K2SnBiSb (Ima2)

This crystal was modelled from K2SnSb2 (Ibam) by replacing 50% of the Sb by Bi in an ordered pattern.

The geometry is from HSE06 (VASP, 450 eV cutoff) under symmetry constraints. Single-point runs followed with rSCAN (VASP). Values from r2SCAN (VASP) and the machine-learned potential PET-OMAD-S follow a separate relaxation.

Computing times, on virtual CPUs of a shared Intel Xeon server
Method | k-points | One run
HSE06 (VASP) | 2×2×2 | 5.1 min on 12 CPUs
r2SCAN (VASP) | 5×5×5 | 4.4 min on 8 CPUs
rSCAN (VASP) | 5×5×5 | 13 min on 2 CPUs
PBE0 (VASP) | 2×2×2 | 4.9 min on 8 CPUs
PET-OMAD-S | n/a | under 1 s on 1 CPU
One run is the wall time to compute the 10-atom cell from scratch, at fixed geometry with those k-points, plus any analysis of its bands, orbitals and charges, which differs between methods. Semilocal runs correct the energies, forces and stresses of HSE06 (VASP) and PBE0 (VASP) for a coarse k-mesh, and a single run's time leaves them out.

Spin-orbit coupling is left out of the properties listed below, though the crystal holds Bi and Sb. The HSE06 k-mesh is coarse, which can put its gap about 0.05 eV off.

The crystal is orthorhombic (Ima2). Its primitive cell in extended XYZ format, in Å:
10
Lattice="-3.8021 7.2698 3.7963 3.8021 -7.2698 3.7963 3.8021 7.2698 -3.7963" pbc="T T T"
K 1.285 5.233 3.796
K 2.518 1.926 0
K 1.285 9.306 0
K 2.518 -1.926 3.796
Sn 0.002 0 5.694
Sn 0.002 0 1.898
Sb 1.398 1.598 3.796
Sb -2.404 5.672 3.796
Bi 2.402 5.564 0
Bi 6.204 1.706 0

Property | HSE06 | r2SCAN | PET-OMAD-S | rSCAN
Band gap (eV) | 0.99 | 0.60 | n/a | 0.61
Formation energy (eV/atom) | −0.360 | −0.415 | −0.302 | n/a
Volume per atom (Å³) | 41.97 | 41.64 | 40.24 | n/a
Harmonic-mean electron mass (m_e) | 0.790 | 0.745 | n/a | n/a

In HSE06 the valence edge is mainly Sb p and Bi p; the conduction edge is mainly Sn s, Sb p and Bi p. PBE0 typically makes a semiconductor's gap 0.5 eV too wide. The hybrid PBE0 in the program VASP disagrees on the band gap, giving 1.60 eV. PBEsol in the program VASP disagrees on the band gap, giving 0.33 eV. OFR2 in the program VASP has no result, as it failed a test of convergence.

At 0 K, PET-OMAD-S finds almost no stiffness against one strain.